Crystal record: MgZn3Sn4As8 (P1)

MgZn3Sn4As8 was derived from MgSiN2 (Pna21) by replacing N by As, then replacing 75% of the Mg by Zn in an ordered pattern, then replacing Si by Sn.

Method
Structure relaxed by HSE06 in our DFT code. Relaxed separately: r2SCAN (our DFT code).

Computing times, on virtual CPUs of a shared AMD EPYC server
Method | k-points | One run
HSE06 (our DFT code) | 2×2×2 | 60 s on 2 CPUs
r2SCAN (our DFT code) | 4×4×4 | 1.9 min on 2 CPUs
r2SCAN+rVV10 (our DFT code) | 4×4×4 | 61 s on 2 CPUs
One run is the wall time to compute the 16-atom cell from scratch, at fixed geometry with those k-points, plus any analysis of its bands, orbitals and charges, which differs between methods. Semilocal runs correct the energies, forces and stresses of HSE06 (our DFT code) for a coarse k-mesh, and a single run's time leaves them out.

The HSE06 k-mesh is coarse, which can put its gap about 0.1 eV off.

Structure
The crystal is triclinic, P1 (No. 1), with a = 6.877 Å, b = 7.244 Å, c = 8.369 Å, α = 90.0°, β = 90.0°, γ = 90.0°. Its sites are As (0.393, 0.908, 0.373), (0.894, 0.087, 0.636), (0.894, 0.586, 0.864), (0.393, 0.429, 0.134), (0.374, 0.916, 0.877), (0.892, 0.078, 0.116), (0.876, 0.578, 0.386), (0.376, 0.418, 0.614); Zn (0.012, 0.911, 0.873), (0.513, 0.587, 0.379), (0.012, 0.412, 0.624); Mg (0.512, 0.089, 0.124); Sn (0.012, 0.916, 0.378), (0.511, 0.081, 0.626), (0.511, 0.582, 0.870), (0.012, 0.422, 0.125).

Stability
At 0 K, HSE06 finds no imaginary vibration at the zone centre.

Properties
Band gap (eV): HSE06 gives 0.81, r2SCAN gives 0.45
Formation energy (eV/atom): HSE06 gives −0.289, r2SCAN gives −0.288
Volume per atom (Å³): HSE06 gives 26.06, r2SCAN gives 25.88

All-electron WC in the program FLEUR disagrees on the band gap, giving 0.00 eV. vdW-DF3-opt2 typically makes a semiconductor's gap 1.2 eV too narrow. VdW-DF3-opt2 in the program Quantum ESPRESSO disagrees on the band gap, giving 0.00 eV. Local-orbital rev-vdW-DF2 in the program CP2K has no result, as it failed a test of convergence. The hybrid DD-RSH-CAM in the program VASP has no result, as it needs a permittivity, and no sound one was reached.